Relaxed structures: Y2ScInN4

One point defect at a time was put into Y2ScInN4: N vacancy (next to 6 Y); Y vacancy (site 1 of 2); Y interstitial. The perfect cell has 32 atoms. Its lattice was held, and the atoms relaxed.

A neutral N vacancy (next to 6 Y) in Y2ScInN4 (R3m), 32-atom cell, relaxed in PBEsol (VASP):
{"group": "R3m", "cell": {"a": 6.704, "c": 32.233}, "sites": [["In", "3a", 0, 0, 0.0024], ["In", "9b", 0.0019, 0.5009, 0.0026], ["N", "3a", 0, 0, 0.1212], ["N", "3a", 0, 0, 0.3774], ["N", "3a", 0, 0, 0.6267], ["N", "9b", 0.0003, 0.5001, 0.3767], ["N", "9b", 0.0011, 0.5005, 0.6276], ["N", "9b", 0.1668, 0.3335, 0.2087], ["N", "9b", 0.1674, 0.3348, 0.4537], ["Sc", "3a", 0, 0, 0.7481], ["Sc", "9b", 0.168, 0.336, 0.081], ["Y", "3a", 0, 0, 0.2511], ["Y", "3a", 0, 0, 0.4981], ["Y", "9b", 0.0066, 0.5033, 0.2536], ["Y", "9b", 0.1698, 0.3396, 0.8293]]}

A neutral Y vacancy (site 1 of 2) in Y2ScInN4 (R3m), 32-atom cell, spin-polarized, relaxed in PBEsol (VASP):
{"group": "R3m", "cell": {"a": 6.704, "c": 32.233}, "sites": [["In", "3a", 0, 0, 0.5025], ["In", "9b", 0.1675, 0.335, 0.8355], ["N", "3a", 0, 0, 0.1269], ["N", "3a", 0, 0, 0.374], ["N", "3a", 0, 0, 0.6217], ["N", "3a", 0, 0, 0.8781], ["N", "9b", 0.0042, 0.5021, 0.1287], ["N", "9b", 0.0211, 0.5105, 0.3782], ["N", "9b", 0.1681, 0.3363, 0.2098], ["N", "9b", 0.1754, 0.3509, 0.9501], ["Sc", "3a", 0, 0, 0.2472], ["Sc", "9b", 0.1722, 0.3445, 0.5832], ["Y", "3a", 0, 0, 0.7539], ["Y", "9b", 0.0049, 0.5024, 0.7499], ["Y", "9b", 0.1673, 0.3346, 0.3308]]}

A neutral Y interstitial in Y2ScInN4 (R3m), 32-atom cell, relaxed in PBEsol (VASP):
{"group": "R3m", "cell": {"a": 6.704, "c": 32.233}, "sites": [["In", "3a", 0, 0, 0.0629], ["In", "9b", 0.1668, 0.3336, 0.3318], ["N", "3a", 0, 0, 0.1258], ["N", "3a", 0, 0, 0.3731], ["N", "3a", 0, 0, 0.6261], ["N", "3a", 0, 0, 0.8738], ["N", "9b", 0.0132, 0.5066, 0.3743], ["N", "9b", 0.1673, 0.3345, 0.2066], ["N", "9b", 0.1684, 0.3368, 0.454], ["N", "9b", 0.1692, 0.3385, 0.9565], ["Sc", "3a", 0, 0, 0.7472], ["Sc", "9b", 0.1992, 0.3984, 0.0863], ["Y", "3a", 0, 0, 0.2481], ["Y", "3a", 0, 0, 0.499], ["Y", "3a", 0, 0, 0.986], ["Y", "9b", 0.0016, 0.5008, 0.4968], ["Y", "9b", 0.0071, 0.5036, 0.247]]}
